PtAg3Cu4 (R3m)

The starting structure is that of Ag (Fm-3m), with 1/2 of the Ag replaced by Cu and 1/8 of the Ag replaced by Pt in one ordered arrangement.

The DFT code relaxed the cell in PBEsol, with the DFT code's soft PAW datasets, plane waves to 420 eV, Gaussian smearing of 0.1 eV. A copy was also relaxed with the machine-learned potential PET-OMat-S.

Computing times, on virtual CPUs of a shared Intel Xeon (Granite Rapids) server
Method | k-points | One run
PBEsol | 15×15×15 | 98 s on 16 CPUs
r2SCAN | 15×15×15 | 7.7 min on 2 CPUs
PET-OMat-S | n/a | under 1 s on 1 CPU
One run is the wall time to compute the 8-atom cell from scratch, at fixed geometry with those k-points, plus any analysis of its bands, orbitals and charges, which differs between methods.

The density of states is a broadened average over interpolated bands, and can be 20% or more from the value at the Fermi level itself.

The crystal is trigonal (R3m). Its primitive cell in extended XYZ format, in Å:
8
Lattice="1.3642 2.3629 0 -1.3642 2.3629 0 0 -1.5752 17.2946" pbc="T T T"
Cu 0 3.15 4.664
Cu 0 0 6.581
Cu 0 1.575 8.505
Cu 0 3.15 10.417
Ag 0 0 0.162
Ag 0 0 12.599
Ag 0 1.575 15.041
Pt 0 1.575 2.562

At 0 K, PET-OMat-S finds no imaginary vibration in a supercell of 32 atoms. In PBEsol it is unstable against its elements.

Formation energy (eV/atom): PBEsol gives 0.046, PET-OMat-S gives 0.036
Volume per atom (Å³): PBEsol gives 13.94, PET-OMat-S gives 14.64
Bulk modulus (GPa): PET-OMat-S gives 126
Density of states at E_F (states/eV per atom): PBEsol gives 0.30

It has no band gap in PBEsol.